Crystal record: NiAu2CuIn2 (P3m1)

The starting structure is that of Cu2In (P6_3/mmc), with 1/2 of the Cu replaced by Au and 1/4 of the Cu replaced by Ni in one ordered arrangement.

Method
The geometry is from PBEsol (Quantum ESPRESSO, 50 Ry cutoff) under symmetry constraints. Single-point runs followed with the hybrid HSE06 (VASP) and the hybrid sX-LDA (VASP). Values from the machine-learned potential PET-OMat-S follow a separate relaxation.

Computing times, on virtual CPUs of a shared Intel Xeon server
Method | k-points | One run
PBEsol (Quantum ESPRESSO) | 10×10×7 | 1.8 min on 8 CPUs
r2SCAN (GPAW) | 10×10×7 | not given
OFR2 (VASP) | 10×10×7 | not given
HSE06 (VASP) | 8×8×6 | not given
sX-LDA (VASP) | 8×8×6 | not given
RPA@r2SCAN (VASP) | n/a | not given
PET-OMat-S | n/a | under 1 s on 1 CPU
PBEsol+DMFT (w2dynamics) | 12×12×8 | not given
One run is the wall time to compute the 6-atom cell from scratch, at fixed geometry with those k-points, plus any analysis of its bands, orbitals and charges, which differs between methods. HSE06 (VASP) takes its exact exchange from every second k-point along each axis. sX-LDA (VASP) takes its exact exchange from every second k-point along each axis. The RPA's time for a cell covers about twenty starts of its program, on the primitive cell and several k-meshes, which count as one run. DMFT's k-points and times are for primitive cells, which can have fewer atoms, and one run covers its bands and all the iterations of its loop.

A machine-learned potential finds that this structure, once disturbed, distorts and gains at least 22 meV per atom. The properties listed below are for a state with no moment on Ni. HSE06 tends to make a metal's bands too wide and its moments too large, so a GGA is often nearer to measurement. sX-LDA tends to make a metal's bands too wide and its moments too large, so a GGA is often nearer to measurement. sX-LDA is the LDA with full exact exchange under Thomas-Fermi (exponential) screening. This is VASP's form of it, with one range for all crystals, so its errors needn't be those of other published forms. The density of states is a broadened average over interpolated bands, and can be 20% or more from the value at the Fermi level itself.

Properties
Method | Formation energy (eV/atom) | Volume per atom (Å³) | Density of states at E_F (states/eV per atom)
PBEsol | −0.053 | 16.22 | 0.31
HSE06 | n/a | n/a | 0.24
PET-OMat-S | −0.043 | 17.07 | n/a
sX-LDA | n/a | n/a | 0.23

It has no band gap in PBEsol. It has none in HSE06 or sX-LDA either. Dynamical mean-field theory (PBEsol+DMFT in w2dynamics; U = 8.5 eV and J = 0.93 eV on Ni d) describes the paramagnet at 600 K. Such results depend on U and J. The paramagnet is a Fermi liquid. It has a mass enhancement of 1.2 and no large unscreened d moment.

Stability
At 0 K, PET-OMat-S finds almost no stiffness against one strain. The RPA's numerical error is about 5 meV per atom in a crystal with a clear gap and 15 in one without, or at times three times that, so it doesn't resolve smaller differences. Its formation energies count from magnetic elements whose own energies can be 0.1 to 0.2 eV per atom off. In RPA@r2SCAN (VASP), at the PBEsol geometry and so with some strain energy, this crystal's formation energy from the elements is −0.072 eV/atom.

Structure
The crystal is trigonal (P3m1). Its primitive cell in fractional coordinates:
a, b, c = 4.486, 4.486, 5.585 Å; α, β, γ = 90°, 90°, 120°
Ni 0.3333 0.6667 0.7868
Cu 0 0 0.5069
In 0.6667 0.3333 0.7082
In 0.3333 0.6667 0.3153
Au 0 0 0.9799
Au 0.6667 0.3333 0.2028